Monoclinic Mg6TeS5 from first principles

Mg6TeS5 was derived from MgTe (F-43m) by replacing 83.3% of the Te by S in an ordered pattern.

We optimised the atoms and lattice with plane-wave r2SCAN in our DFT code, keeping the symmetry. We then ran the hybrid HSE06 (our DFT code) on the result. For comparison we relaxed it with PBEsol (our DFT code).

Computing times, on virtual CPUs of a shared AMD EPYC server
Method | k-points | One run
r2SCAN (our DFT code) | 4×4×4 | 76 s on 1 CPU
PBEsol (our DFT code) | 4×4×4 | 42 s on 1 CPU
r2SCAN+D4 (our DFT code) | 4×4×4 | 40 s on 1 CPU
TASK (VASP) | 4×4×4 | not given
DD-PBE0 (VASP) | 2×2×2 | not given
HSE06 (our DFT code) | 2×2×2 | 40 s on 1 CPU
One run is the wall time to compute the 12-atom cell from scratch, at fixed geometry with those k-points, plus any analysis of its bands, orbitals and charges, which differs between methods. One run of DD-PBE0 (VASP) leaves out the run for its permittivity.

Spin-orbit coupling is left out of the properties listed below, though the crystal holds Te. The formation energy's elemental references include the S8 molecule.

The crystal is monoclinic (Cm). Its primitive cell in POSCAR format:
Mg6TeS5
1.0
-5.7694 2.8988 -2.8988
-2.8863 -5.8001 -2.8981
-5.7725 -2.902 2.902
Mg S Te
6 5 1
Direct
0.9908 0.9658 0.0051
0.9899 0.3333 0.3633
0.9908 0.7009 0.6375
0.4987 0.0026 0.4986
0.5314 0.3333 0.827
0.4987 0.664 0.1679
0.6241 0.9899 0.1314
0.6238 0.3333 0.4594
0.6241 0.6768 0.7879
0.1274 0.0027 0.6231
0.1274 0.664 0.2924
0.1229 0.3333 0.9565

At 0 K, r2SCAN finds no imaginary vibration at the zone centre. Its r2SCAN energy of mixing from MgTe and MgS in the F-43m structure is +25 meV/atom.

Band gap (eV): r2SCAN gives 3.27, HSE06 gives 3.59, PBEsol gives 2.52
Formation energy (eV/atom): r2SCAN gives −1.538, PBEsol gives −1.301
Volume per atom (Å³): r2SCAN gives 24.27, PBEsol gives 24.08
Mean static permittivity: r2SCAN gives 6.6, PBEsol gives 7.2

In r2SCAN the gap is indirect; the valence edge is mainly Te p and S p; the conduction edge is mainly Mg s and S s. TASK in the program VASP disagrees on the band gap, giving 4.61 eV.